Relaxed structures: CsLiSO4

One point defect at a time was put into CsLiSO4: O vacancy (5-fold site); S vacancy; O interstitial. The perfect cell has 28 atoms. Its lattice was held, and the atoms relaxed.

A neutral O vacancy (5-fold site) in CsLiSO4 (P63), 28-atom cell, relaxed in PBE (VASP):
27
Lattice="5.5076 0 0 -2.7538 4.7697 0 0 0 18.0885" pbc="T T T"
O 0 3.18 0.299
S 0 3.18 1.787
O -0.96 2.151 2.286
O 1.371 2.863 2.286
O -0.411 4.526 2.286
Li 2.754 1.59 2.469
Cs 0 0 4.593
S 2.754 1.59 6.113
O 3.171 0.231 6.695
O 1.369 1.908 6.695
O 3.722 2.63 6.695
Li 0 3.18 7.227
Cs 0 0 8.845
O 0 3.18 9.323
S 0 3.18 10.809
O -0.962 2.153 11.313
O 1.37 2.86 11.313
O -0.408 4.526 11.313
Li 2.754 1.59 11.758
Cs 0 0 13.374
O 2.754 1.59 13.864
S 2.754 1.59 15.35
O 3.158 0.243 15.854
O 1.385 1.913 15.854
O 3.718 2.614 15.854
Li 0 3.18 16.306
Cs 0 0 17.913

A neutral S vacancy in CsLiSO4 (P63), 28-atom cell, spin-polarized, relaxed in PBE (VASP):
27
Lattice="5.5076 0 0 -2.7538 4.7697 0 0 0 18.0885" pbc="T T T"
O 0 3.18 0.306
S 0 3.18 1.804
O -0.943 2.131 2.292
O 1.38 2.888 2.292
O -0.437 4.521 2.292
Li 2.754 1.59 2.759
Cs 0 0 4.673
O 2.754 1.59 4.949
O 2.75 0.369 6.669
O 1.698 2.204 6.669
O 3.813 2.197 6.669
Li 0 3.18 7.255
Cs 0 0 8.785
O 0 3.18 9.216
S 0 3.18 10.715
O -0.947 2.135 11.2
O 1.378 2.882 11.2
O -0.431 4.522 11.2
Li 2.754 1.59 11.753
Cs 0 0 13.435
O 2.754 1.59 13.802
S 2.754 1.59 15.3
O 3.172 0.244 15.789
O 1.379 1.901 15.789
O 3.711 2.625 15.789
Li 0 3.18 16.351
Cs 0 0 18.026

A neutral O interstitial in CsLiSO4 (P63), 28-atom cell, relaxed in PBE (VASP):
29
Lattice="5.5076 0 0 -2.7538 4.7697 0 0 0 18.0885" pbc="T T T"
O -0.039 3.184 0.103
S 0.002 3.166 1.593
O 1.386 2.844 2.036
O -0.946 2.131 2.085
O -0.394 4.509 2.098
Li 2.768 1.584 2.568
Cs 0.057 0.015 4.204
O 2.781 1.688 4.464
S 2.824 1.578 5.95
O 3.283 0.209 6.311
O 1.459 1.831 6.489
O 3.778 2.589 6.483
Li 0.077 3.181 6.887
Cs 0.104 0.007 8.594
O 0.147 3.705 8.73
O -0.516 2.807 9.702
S -0.045 3.216 11.168
O 1.389 2.932 11.315
O -0.35 4.633 11.377
Li 2.752 1.658 11.942
O -0.9 2.327 11.971
Cs 2.727 4.699 13.613
O 2.585 1.542 13.842
S 2.705 1.523 15.327
O 3.145 0.168 15.757
O 3.704 2.54 15.753
O 1.374 1.838 15.912
Li -0.03 3.121 16.297
Cs 2.727 4.732 17.95
